Relaxed structures: Y2NbVO8

Biaxial strain was applied to Y2NbVO8 in the (110) plane. Positive strain is tensile. The atoms and the rest of the lattice relaxed, so that the only stress is the imposed one.

Y2NbVO8 (I-4m2), relaxed in PBEsol (GPAW):
{"group": "I-4m2", "cell": {"a": 7.151, "c": 6.411}, "sites": [["Nb", "2b", 0, 0, 0.5], ["O", "8i", 0, 0.1911, 0.3109], ["O", "8i", 0, 0.315, 0.9194], ["V", "2d", 0, 0.5, 0.75], ["Y", "2a", 0, 0, 0], ["Y", "2c", 0, 0.5, 0.25]]}

Y2NbVO8 (I-4m2), -0.5% biaxial strain in the (110) plane, relaxed in HSE06 (VASP):
{"group": "F222", "cell": {"a": 6.429, "b": 10.101, "c": 10.215}, "sites": [["Nb", "4b", 0, 0, 0.5], ["O", "16k", 0.0828, 0.1579, 0.1586], ["O", "16k", 0.1885, 0.0956, 0.5949], ["V", "4c", 0.25, 0.25, 0.25], ["Y", "4a", 0, 0, 0], ["Y", "4d", 0.25, 0.25, 0.75]]}

Y2NbVO8 (I-4m2), -0.5% biaxial strain in the (110) plane, relaxed in PBEsol (GPAW):
{"group": "F222", "cell": {"a": 6.379, "b": 10.062, "c": 10.177}, "sites": [["Nb", "4b", 0, 0, 0.5], ["O", "16k", 0.0803, 0.1571, 0.1579], ["O", "16k", 0.1894, 0.096, 0.5951], ["V", "4c", 0.25, 0.25, 0.25], ["Y", "4a", 0, 0, 0], ["Y", "4d", 0.25, 0.25, 0.75]]}

Y2NbVO8 (I-4m2), -0.5% biaxial strain in the (110) plane, relaxed in r2SCAN (VASP):
{"group": "F222", "cell": {"a": 6.451, "b": 10.114, "c": 10.229}, "sites": [["Nb", "4b", 0, 0, 0.5], ["O", "16k", 0.0818, 0.1574, 0.1581], ["O", "16k", 0.1891, 0.096, 0.5952], ["V", "4c", 0.25, 0.25, 0.25], ["Y", "4a", 0, 0, 0], ["Y", "4d", 0.25, 0.25, 0.75]]}

Y2NbVO8 (I-4m2), +0.5% biaxial strain in the (110) plane, relaxed in HSE06 (VASP):
{"group": "F222", "cell": {"a": 6.493, "b": 10.088, "c": 10.203}, "sites": [["Nb", "4b", 0, 0, 0.5], ["O", "16k", 0.0836, 0.1579, 0.8414], ["O", "16k", 0.1877, 0.0956, 0.4051], ["V", "4d", 0.25, 0.25, 0.75], ["Y", "4a", 0, 0, 0], ["Y", "4c", 0.25, 0.25, 0.25]]}

Y2NbVO8 (I-4m2), +0.5% biaxial strain in the (110) plane, relaxed in PBEsol (GPAW):
{"group": "F222", "cell": {"a": 6.444, "b": 10.048, "c": 10.163}, "sites": [["Nb", "4b", 0, 0, 0.5], ["O", "16k", 0.081, 0.1571, 0.8422], ["O", "16k", 0.1887, 0.0959, 0.4049], ["V", "4d", 0.25, 0.25, 0.75], ["Y", "4a", 0, 0, 0], ["Y", "4c", 0.25, 0.25, 0.25]]}

Y2NbVO8 (I-4m2), +0.5% biaxial strain in the (110) plane, relaxed in r2SCAN (VASP):
{"group": "F222", "cell": {"a": 6.516, "b": 10.101, "c": 10.216}, "sites": [["Nb", "4b", 0, 0, 0.5], ["O", "16k", 0.0826, 0.1574, 0.8419], ["O", "16k", 0.1884, 0.0959, 0.4048], ["V", "4d", 0.25, 0.25, 0.75], ["Y", "4a", 0, 0, 0], ["Y", "4c", 0.25, 0.25, 0.25]]}

Y2NbVO8 (I-4m2), +1% biaxial strain in the (110) plane, relaxed in HSE06 (VASP):
{"group": "F222", "cell": {"a": 6.526, "b": 10.025, "c": 10.253}, "sites": [["Nb", "4b", 0, 0, 0.5], ["O", "16k", 0.0841, 0.1575, 0.8411], ["O", "16k", 0.1872, 0.096, 0.4055], ["V", "4d", 0.25, 0.25, 0.75], ["Y", "4a", 0, 0, 0], ["Y", "4c", 0.25, 0.25, 0.25]]}

Y2NbVO8 (I-4m2), +1% biaxial strain in the (110) plane, relaxed in PBEsol (GPAW):
{"group": "F222", "cell": {"a": 6.476, "b": 9.985, "c": 10.214}, "sites": [["Nb", "4b", 0, 0, 0.5], ["O", "16k", 0.0815, 0.1567, 0.8419], ["O", "16k", 0.1883, 0.0963, 0.4053], ["V", "4d", 0.25, 0.25, 0.75], ["Y", "4a", 0, 0, 0], ["Y", "4c", 0.25, 0.25, 0.25]]}

Y2NbVO8 (I-4m2), +1% biaxial strain in the (110) plane, relaxed in r2SCAN (VASP):
{"group": "F222", "cell": {"a": 6.548, "b": 10.037, "c": 10.267}, "sites": [["Nb", "4b", 0, 0, 0.5], ["O", "16k", 0.083, 0.157, 0.8416], ["O", "16k", 0.1879, 0.0963, 0.4052], ["V", "4d", 0.25, 0.25, 0.75], ["Y", "4a", 0, 0, 0], ["Y", "4c", 0.25, 0.25, 0.25]]}

Y2NbVO8 (I-4m2), +1% biaxial strain in the (110) plane, other dimensions held, relaxed in HSE06 (VASP):
{"group": "F222", "cell": {"a": 6.526, "b": 10.152, "c": 10.253}, "sites": [["Nb", "4b", 0, 0, 0.5], ["O", "16k", 0.0841, 0.1583, 0.8411], ["O", "16k", 0.187, 0.0953, 0.4054], ["V", "4d", 0.25, 0.25, 0.75], ["Y", "4a", 0, 0, 0], ["Y", "4c", 0.25, 0.25, 0.25]]}

Y2NbVO8 (I-4m2), +1% biaxial strain in the (110) plane, other dimensions held, relaxed in PBEsol (GPAW):
{"group": "F222", "cell": {"a": 6.476, "b": 10.113, "c": 10.214}, "sites": [["Nb", "4b", 0, 0, 0.5], ["O", "16k", 0.0814, 0.1575, 0.8419], ["O", "16k", 0.1881, 0.0956, 0.4051], ["V", "4d", 0.25, 0.25, 0.75], ["Y", "4a", 0, 0, 0], ["Y", "4c", 0.25, 0.25, 0.25]]}

Y2NbVO8 (I-4m2), +1% biaxial strain in the (110) plane, other dimensions held, relaxed in r2SCAN (VASP):
{"group": "F222", "cell": {"a": 6.548, "b": 10.165, "c": 10.267}, "sites": [["Nb", "4b", 0, 0, 0.5], ["O", "16k", 0.083, 0.1578, 0.8417], ["O", "16k", 0.1878, 0.0956, 0.405], ["V", "4d", 0.25, 0.25, 0.75], ["Y", "4a", 0, 0, 0], ["Y", "4c", 0.25, 0.25, 0.25]]}
